Orthorhombic YNbSi2 from first principles

YNbSi2 was derived from ScNbSi2 (Pmn21; itself made from HfSi by substitution) by replacing Sc by Y.

Method
Structure relaxed by PBE in the program VASP. Relaxed separately: the machine-learned potential PET-MAD-S 1.6.

Computing times, on virtual CPUs of a shared server
Method | k-points | One run
PBE (VASP) | 11×6×8 | 4.1 min on 2 CPUs
PET-MAD-S 1.6 | n/a | under 1 s on 1 CPU
One run is the wall time to compute the 8-atom cell from scratch, at fixed geometry with those k-points, plus any analysis of its bands, orbitals and charges, which differs between methods.

Structure
The crystal is orthorhombic (Pmn21). Its primitive cell in extended XYZ format, in Å:
8
Lattice="3.7683 0 0 0 7.2309 0 0 0 5.3385" pbc="T T T"
Si 0 1.342 4.597
Si 1.884 1.921 0.727
Si 1.884 5.889 1.927
Si 0 5.31 3.396
Y 1.884 3.043 3.33
Y 0 4.188 0.66
Nb 0 0.476 2.024
Nb 1.884 6.755 4.693

Properties
Formation energy (eV/atom): PBE gives −0.700, PET-MAD-S 1.6 gives −0.728
Volume per atom (Å³): PBE gives 18.18, PET-MAD-S 1.6 gives 18.05
Bulk modulus (GPa): PET-MAD-S 1.6 gives 118

It has no band gap in PBE.

Stability
At 0 K, PET-MAD-S 1.6 finds no imaginary vibration in a supercell of 32 atoms.